Computed properties of Y6In2N (Fm-3m)

Y6In2N was modelled from Sc6In2N (Fm-3m) by replacing Sc by La, then replacing La by Y.

Method
Structure relaxed by PBEsol in the program VASP. Relaxed separately: the machine-learned potential MACE-MPA-0 and r2SCAN (VASP).

Computing times, on virtual CPUs of a shared AMD EPYC server
Method | k-points | One run
PBEsol (VASP) | 5×5×5 | 75 s on 2 CPUs
v2-sregTM (VASP) | 5×5×5 | 3.2 min on 1 CPU
r2SCAN (VASP) | 5×5×5 | 67 s on 8 CPUs
HSE06 (VASP) | 6×6×6 | 23 min on 16 CPUs
MACE-MPA-0 | n/a | under 1 s on 1 CPU
One run is the wall time to compute the 9-atom cell from scratch, at fixed geometry with those k-points, plus any analysis of its bands, orbitals and charges, which differs between methods. HSE06 (VASP) takes its exact exchange from every second k-point along each axis.

In a related crystal, the density of states at E_F still moved on a denser k-mesh. The density of states is a broadened average over interpolated bands, and can be 20% or more from the value at the Fermi level itself.

Structure
The crystal is cubic (Fm-3m). Its primitive cell in JSON:
{"lattice_angstrom": [[0.0, 3.9132, 5.534], [-3.3889, -1.9566, 5.534], [3.3889, -1.9566, 5.534]], "species": ["N", "Y", "Y", "Y", "Y", "Y", "Y", "In", "In"], "fractional": [[0.0, 0.0, 0.0], [0.7557, 0.2443, 0.2443], [0.2443, 0.7557, 0.7557], [0.2443, 0.7557, 0.2443], [0.7557, 0.2443, 0.7557], [0.2443, 0.2443, 0.7557], [0.7557, 0.7557, 0.2443], [0.25, 0.25, 0.25], [0.75, 0.75, 0.75]]}

Stability
At 0 K, r2SCAN finds no imaginary vibration at the zone centre.

Properties
Formation energy (eV/atom): PBEsol gives −0.741, MACE-MPA-0 gives −0.684, r2SCAN gives −0.796
Volume per atom (Å³): PBEsol gives 24.46, MACE-MPA-0 gives 25.69, r2SCAN gives 25.46
Bulk modulus (GPa): MACE-MPA-0 gives 61
Density of states at E_F (states/eV per atom): PBEsol gives 0.68, r2SCAN gives 0.82

It has no band gap in PBEsol, and the states at the Fermi level are mainly Y d. It has none in HSE06 either.